Computed properties of GaAl2As3 (Pmn21)

GaAl2As3 was modelled from GaAl2Sb3 (Pmn21; itself made from AlSb by substitution) by replacing Sb by As.

We optimised the atoms and lattice with plane-wave r2SCAN in our DFT code, keeping the symmetry. We then ran the hybrid HSE06 (our DFT code) on the result.

Computing times, on virtual CPUs of a shared AMD EPYC server
Method | k-points | One run
r2SCAN (our DFT code) | 6×2×4 | 1.7 min on 1 CPU
revTPSS (VASP) | 6×2×4 | not given
B1WC (VASP) | 3×1×2 | not given
HSE06 (our DFT code) | 3×1×2 | 53 s on 1 CPU
One run is the wall time to compute the 12-atom cell from scratch, at fixed geometry with those k-points, plus any analysis of its bands, orbitals and charges, which differs between methods.

For the thermal conductivity, force constants were fitted to randomly displaced supercells, with k-meshes of their own, for the phonons' Boltzmann equation with three-phonon, four-phonon and isotope scattering. The crystal is perfect, ordered and at its 0 K volume, and conduction and scattering by electrons are left out. With r2SCAN or PBEsol, half of about 90 measured crystals came within a fifth and nine in ten within a factor of 2, not counting the softest and most anharmonic, for which no value is given. A random alloy can conduct several times less than an ordered one, and tens of times less if its masses differ widely. A learned potential lacks long-range dipole forces, and is typically 10 to 25% from DFT.

The crystal is orthorhombic (Pmn21). Its primitive cell in POSCAR format:
GaAl2As3
1.0
4.0154 0 0
0 12.0447 0
0 0 5.6677
Al Ga As
4 2 6
Direct
0 0.9165 0.0005
0.5 0.7498 0.5004
0 0.2502 0.0004
0.5 0.0835 0.5005
0 0.5829 0.9993
0.5 0.4171 0.4993
0.5 0.9167 0.2504
0 0.7499 0.7499
0.5 0.5834 0.2495
0 0.4166 0.7495
0.5 0.2501 0.2499
0 0.0833 0.7504

At 0 K, r2SCAN finds no imaginary vibration at the zone centre.

Band gap (eV): r2SCAN gives 1.73, HSE06 gives 2.04
Formation energy (eV/atom): r2SCAN gives −0.572
Volume per atom (Å³): r2SCAN gives 22.84
Mean lattice thermal conductivity at 300 K (W/(m K)): r2SCAN gives 39.9

In r2SCAN the gap is direct; the valence edge is mainly As p; the conduction edge is mainly Al p and As s. PBEsol in our DFT code disagrees on the formation energy, giving −0.393 eV/atom.

The measured band gap is 2.101 eV at 2 K (Purón et al., 1999; on samples of about this composition whose sites are disordered), while HSE06 gives 2.04 eV.